Relaxed structures: Li2CoCl4

A uniaxial stress strained Li2CoCl4 along [010]. Positive strain is tensile. Indices refer to the conventional cell of the ordered crystal (Cmmm). The atoms and the rest of the lattice relaxed, so that the only stress is the imposed one.

Li2CoCl4 (Cmmm), spin-polarized, relaxed in PBEsol:
{"group": "Cmmm", "cell": {"a": 7.163, "b": 10.048, "c": 3.564}, "sites": [["Cl", "4h", 0.2263, 0, 0.5], ["Cl", "4i", 0, 0.2391, 0], ["Co", "2a", 0, 0, 0], ["Li", "4f", 0.25, 0.25, 0.5]]}

Li2CoCl4 (Cmmm), +0.5% uniaxial strain along [010], spin-polarized, relaxed in PBEsol:
{"group": "Cmmm", "cell": {"a": 7.153, "b": 10.098, "c": 3.561}, "sites": [["Cl", "4h", 0.2266, 0, 0.5], ["Cl", "4i", 0, 0.2383, 0], ["Co", "2a", 0, 0, 0], ["Li", "4f", 0.25, 0.25, 0.5]]}

Li2CoCl4 (Cmmm), +1% uniaxial strain along [010], spin-polarized, relaxed in PBEsol:
{"group": "Cmmm", "cell": {"a": 7.19, "b": 10.148, "c": 3.452}, "sites": [["Cl", "4h", 0.2307, 0, 0.5], ["Cl", "4i", 0, 0.2385, 0], ["Co", "2a", 0, 0, 0], ["Li", "4f", 0.25, 0.25, 0.5]]}

Li2CoCl4 (Cmmm), +1.5% uniaxial strain along [010], spin-polarized, relaxed in PBEsol:
{"group": "Cmmm", "cell": {"a": 7.179, "b": 10.198, "c": 3.449}, "sites": [["Cl", "4h", 0.2311, 0, 0.5], ["Cl", "4i", 0, 0.2377, 0], ["Co", "2a", 0, 0, 0], ["Li", "4f", 0.25, 0.25, 0.5]]}

Li2CoCl4 (Cmmm), +1.5% uniaxial strain along [010], other dimensions held, spin-polarized, relaxed in PBEsol:
{"group": "Cmmm", "cell": {"a": 7.162, "b": 10.198, "c": 3.564}, "sites": [["Cl", "4h", 0.2262, 0, 0.5], ["Cl", "4i", 0, 0.2366, 0], ["Co", "2a", 0, 0, 0], ["Li", "4f", 0.25, 0.25, 0.5]]}
